Relaxed structures: LuGaPAs

In LuGaPAs, every Lu atom was replaced by Sb, Tl or Bi. Each began in the structure of LuGaPAs, and the atoms and the lattice relaxed within its symmetry.

BiGaPAs (Pmm2), held on the lattice of LuGaPAs, relaxed in PBEsol (VASP):
{"group": "Pmm2", "cell": {"a": 4.049, "b": 4.127, "c": 6.102}, "sites": [["As", "1d", 0.5, 0.5, 0.9481], ["Bi", "1b", 0, 0.5, 0.2651], ["Ga", "1c", 0.5, 0, 0.7386], ["P", "1a", 0, 0, 0.5481]]}
